Relaxed structures: WAl3

One point defect at a time was put into WAl3: Al vacancy (site 1 of 3); W-on-Al antisite (site 1 of 3); Al vacancy (site 3 of 3). The perfect cell has 32 atoms. Its lattice was held, and the atoms relaxed.

WAl3 (Pmm2), relaxed in r2SCAN+SOC:
{"group": "Pmm2", "cell": {"a": 2.759, "b": 4.575, "c": 4.811}, "sites": [["Al", "1b", 0, 0.5, 0.3139], ["Al", "1c", 0.5, 0, 0.4949], ["Al", "1d", 0.5, 0.5, 0.8168], ["W", "1a", 0, 0, 0.0009]]}

A neutral Al vacancy (site 1 of 3) in WAl3 (Pmm2), 32-atom cell, relaxed in r2SCAN:
{"group": "Imm2", "cell": {"a": 9.154, "b": 11.038, "c": 9.617}, "sites": [["Al", "2a", 0, 0, 0.4073], ["Al", "2b", 0, 0.5, 0.4083], ["Al", "2b", 0, 0.5, 0.9044], ["Al", "4d", 0, 0.1208, 0.6659], ["Al", "4d", 0, 0.1251, 0.1573], ["Al", "4d", 0, 0.2413, 0.9086], ["Al", "4d", 0, 0.2503, 0.4071], ["Al", "4d", 0, 0.3735, 0.6586], ["Al", "4d", 0, 0.3762, 0.1575], ["Al", "8e", 0.2436, 0.1228, 0.996], ["Al", "8e", 0.2497, 0.3747, 0.9969], ["W", "4c", 0.2449, 0.5, 0.2464], ["W", "4c", 0.2488, 0, 0.2484], ["W", "8e", 0.2485, 0.2488, 0.7521]]}

A neutral Al vacancy (site 1 of 3) in WAl3 (Pmm2), 32-atom cell, relaxed in PBEsol:
{"group": "Imm2", "cell": {"a": 9.158, "b": 11.026, "c": 9.607}, "sites": [["Al", "2a", 0, 0, 0.4077], ["Al", "2b", 0, 0.5, 0.4085], ["Al", "2b", 0, 0.5, 0.9043], ["Al", "4d", 0, 0.1204, 0.6676], ["Al", "4d", 0, 0.1246, 0.1576], ["Al", "4d", 0, 0.2412, 0.9086], ["Al", "4d", 0, 0.2503, 0.4074], ["Al", "4d", 0, 0.3733, 0.6589], ["Al", "4d", 0, 0.3761, 0.1578], ["Al", "8e", 0.2426, 0.1224, 0.9954], ["Al", "8e", 0.2499, 0.3746, 0.9965], ["W", "4c", 0.2446, 0.5, 0.2461], ["W", "4c", 0.2489, 0, 0.2483], ["W", "8e", 0.2487, 0.2488, 0.7518]]}

A neutral Al vacancy (site 1 of 3) in WAl3 (Pmm2), 32-atom cell, relaxed in r2SCAN+SOC:
{"group": "Imm2", "cell": {"a": 9.15, "b": 11.035, "c": 9.622}, "sites": [["Al", "2a", 0, 0, 0.4073], ["Al", "2b", 0, 0.5, 0.4083], ["Al", "2b", 0, 0.5, 0.9045], ["Al", "4d", 0, 0.1208, 0.6659], ["Al", "4d", 0, 0.1251, 0.1574], ["Al", "4d", 0, 0.2413, 0.9086], ["Al", "4d", 0, 0.2503, 0.4072], ["Al", "4d", 0, 0.3735, 0.6586], ["Al", "4d", 0, 0.3762, 0.1575], ["Al", "8e", 0.2437, 0.1228, 0.996], ["Al", "8e", 0.2498, 0.3747, 0.9969], ["W", "4c", 0.245, 0.5, 0.2463], ["W", "4c", 0.2489, 0, 0.2484], ["W", "8e", 0.2485, 0.2488, 0.752]]}

A neutral W-on-Al antisite (site 1 of 3) in WAl3 (Pmm2), 32-atom cell, relaxed in r2SCAN:
{"group": "Imm2", "cell": {"a": 9.154, "b": 11.038, "c": 9.617}, "sites": [["Al", "2a", 0, 0, 0.4067], ["Al", "2b", 0, 0.5, 0.4091], ["Al", "2b", 0, 0.5, 0.9065], ["Al", "4d", 0, 0.1228, 0.1569], ["Al", "4d", 0, 0.1273, 0.6561], ["Al", "4d", 0, 0.247, 0.9067], ["Al", "4d", 0, 0.2506, 0.4061], ["Al", "4d", 0, 0.3723, 0.1578], ["Al", "4d", 0, 0.3747, 0.6603], ["Al", "8e", 0.2476, 0.3747, 0.9963], ["Al", "8e", 0.2491, 0.3733, 0.5001], ["W", "2a", 0, 0, 0.9011], ["W", "4c", 0.2495, 0, 0.7507], ["W", "4c", 0.2499, 0, 0.2513], ["W", "8e", 0.2497, 0.2488, 0.7514]]}

A neutral W-on-Al antisite (site 1 of 3) in WAl3 (Pmm2), 32-atom cell, relaxed in PBEsol:
{"group": "Imm2", "cell": {"a": 9.158, "b": 11.026, "c": 9.607}, "sites": [["Al", "2a", 0, 0, 0.4069], ["Al", "2b", 0, 0.5, 0.4089], ["Al", "2b", 0, 0.5, 0.9064], ["Al", "4d", 0, 0.1227, 0.1572], ["Al", "4d", 0, 0.127, 0.6575], ["Al", "4d", 0, 0.2468, 0.9063], ["Al", "4d", 0, 0.2508, 0.4063], ["Al", "4d", 0, 0.3725, 0.1581], ["Al", "4d", 0, 0.3745, 0.6605], ["Al", "8e", 0.2477, 0.3745, 0.9961], ["Al", "8e", 0.2497, 0.1262, 0.9994], ["W", "2a", 0, 0, 0.9029], ["W", "4c", 0.2494, 0, 0.7506], ["W", "4c", 0.2499, 0, 0.2511], ["W", "8e", 0.2498, 0.251, 0.251]]}

A neutral W-on-Al antisite (site 1 of 3) in WAl3 (Pmm2), 32-atom cell, relaxed in r2SCAN+SOC:
{"group": "Imm2", "cell": {"a": 9.15, "b": 11.035, "c": 9.622}, "sites": [["Al", "2a", 0, 0, 0.4068], ["Al", "2b", 0, 0.5, 0.4091], ["Al", "2b", 0, 0.5, 0.9067], ["Al", "4d", 0, 0.1228, 0.1569], ["Al", "4d", 0, 0.1274, 0.6561], ["Al", "4d", 0, 0.2472, 0.9067], ["Al", "4d", 0, 0.2506, 0.4061], ["Al", "4d", 0, 0.3723, 0.1577], ["Al", "4d", 0, 0.3747, 0.6603], ["Al", "8e", 0.2478, 0.3747, 0.9963], ["Al", "8e", 0.2492, 0.3735, 0.5001], ["W", "2a", 0, 0, 0.901], ["W", "4c", 0.2494, 0, 0.7507], ["W", "4c", 0.2499, 0, 0.2514], ["W", "8e", 0.2498, 0.2489, 0.7513]]}

A neutral Al vacancy (site 3 of 3) in WAl3 (Pmm2), 32-atom cell, relaxed in r2SCAN:
{"group": "Imm2", "cell": {"a": 9.154, "b": 11.038, "c": 9.617}, "sites": [["Al", "2a", 0, 0, 0.6566], ["Al", "2b", 0, 0.5, 0.1593], ["Al", "2b", 0, 0.5, 0.656], ["Al", "4c", 0.2355, 0, 0.0057], ["Al", "4c", 0.2493, 0, 0.497], ["Al", "4d", 0, 0.1201, 0.395], ["Al", "4d", 0, 0.1261, 0.9055], ["Al", "4d", 0, 0.2388, 0.1579], ["Al", "4d", 0, 0.2491, 0.6571], ["Al", "4d", 0, 0.3749, 0.9085], ["Al", "4d", 0, 0.3761, 0.4067], ["Al", "8e", 0.2491, 0.2505, 0.4987], ["W", "8e", 0.2447, 0.3741, 0.7527], ["W", "8e", 0.2499, 0.1237, 0.7507]]}

A neutral Al vacancy (site 3 of 3) in WAl3 (Pmm2), 32-atom cell, relaxed in PBEsol:
{"group": "Imm2", "cell": {"a": 9.158, "b": 11.026, "c": 9.607}, "sites": [["Al", "2a", 0, 0, 0.6568], ["Al", "2b", 0, 0.5, 0.1601], ["Al", "2b", 0, 0.5, 0.6563], ["Al", "4c", 0.2342, 0, 0.0059], ["Al", "4c", 0.2495, 0, 0.4969], ["Al", "4d", 0, 0.1195, 0.394], ["Al", "4d", 0, 0.1256, 0.9061], ["Al", "4d", 0, 0.2383, 0.158], ["Al", "4d", 0, 0.249, 0.6577], ["Al", "4d", 0, 0.3747, 0.9088], ["Al", "4d", 0, 0.3761, 0.4067], ["Al", "8e", 0.2484, 0.2504, 0.4983], ["W", "8e", 0.2444, 0.3742, 0.7526], ["W", "8e", 0.2498, 0.1237, 0.7506]]}

A neutral Al vacancy (site 3 of 3) in WAl3 (Pmm2), 32-atom cell, relaxed in r2SCAN+SOC:
{"group": "Imm2", "cell": {"a": 9.15, "b": 11.035, "c": 9.622}, "sites": [["Al", "2a", 0, 0, 0.6566], ["Al", "2b", 0, 0.5, 0.1594], ["Al", "2b", 0, 0.5, 0.6561], ["Al", "4c", 0.2355, 0, 0.0058], ["Al", "4c", 0.2493, 0, 0.497], ["Al", "4d", 0, 0.1201, 0.395], ["Al", "4d", 0, 0.126, 0.9055], ["Al", "4d", 0, 0.2388, 0.1579], ["Al", "4d", 0, 0.2491, 0.6571], ["Al", "4d", 0, 0.3749, 0.9085], ["Al", "4d", 0, 0.3761, 0.4068], ["Al", "8e", 0.249, 0.2505, 0.4987], ["W", "8e", 0.2447, 0.374, 0.7527], ["W", "8e", 0.2499, 0.1238, 0.7506]]}
